Relaxed structures: ZnSiN2

One point defect at a time was put into ZnSiN2: Si vacancy; H interstitial. The perfect cell has 28 atoms. Its lattice was held, and the atoms relaxed.

ZnSiN2 (R3m), relaxed in PBE+D3(BJ) (VASP):
{"group": "R3m", "cell": {"a": 3.06, "c": 15.562}, "sites": [["N", "3a", 0, 0, 0.2159], ["N", "3a", 0, 0, 0.7356], ["Si", "3a", 0, 0, 0.1099], ["Zn", "3a", 0, 0, 0.6007]]}

A neutral Si vacancy in ZnSiN2 (R3m), 28-atom cell, spin-polarized, relaxed in PBE+D3(BJ) (VASP):
{"group": "R3", "cell": {"a": 8.095, "c": 15.562}, "sites": [["N", "3a", 0, 0, 0.3199], ["N", "3a", 0, 0, 0.8085], ["N", "9b", 0.0372, 0.8013, 0.4755], ["N", "9b", 0.0473, 0.8114, 0.9544], ["N", "9b", 0.1103, 0.3877, 0.8029], ["N", "9b", 0.1412, 0.4311, 0.2868], ["Si", "9b", 0.0546, 0.8141, 0.8443], ["Si", "9b", 0.1335, 0.4263, 0.1765], ["Zn", "3a", 0, 0, 0.6749], ["Zn", "9b", 0.051, 0.8011, 0.3388], ["Zn", "9b", 0.1445, 0.431, 0.6781]]}

A neutral H interstitial in ZnSiN2 (R3m), 28-atom cell, relaxed in PBE+D3(BJ) (VASP):
29
Lattice="4.1553 3.0595 4.7036 -1.5266 4.5893 -5.0358 -3.7309 1.5298 5.7001" pbc="T T T"
N 0.086 6.211 -1.736
N -2.524 4.539 -1.402
Si 0.287 3.08 -0.089
Si 0.305 6.154 -0.087
Si -2.332 4.608 0.244
N 2.121 6.143 0.327
N -0.493 4.621 0.63
Si -4.942 6.148 0.607
N -0.494 1.562 0.666
N -3.114 6.145 0.977
Zn 2.567 2.985 2.275
Zn 2.349 6.047 2.378
Zn -0.256 1.506 2.744
Zn -0.419 4.724 2.656
Zn -0.218 7.676 2.741
Zn -2.826 3.108 3.07
Zn -2.932 6.149 3.08
H 1.049 3.592 3.368
N 1.555 4.501 3.392
N -0.954 3.107 3.62
N -1.063 6.19 3.659
N -3.69 4.594 3.97
Si 1.841 4.62 5.078
Si -0.803 3.08 5.278
Si -0.812 6.157 5.294
N 1.026 3.083 5.712
N 1.026 6.149 5.696
N -1.61 4.617 5.998
N 0.576 4.638 8.699
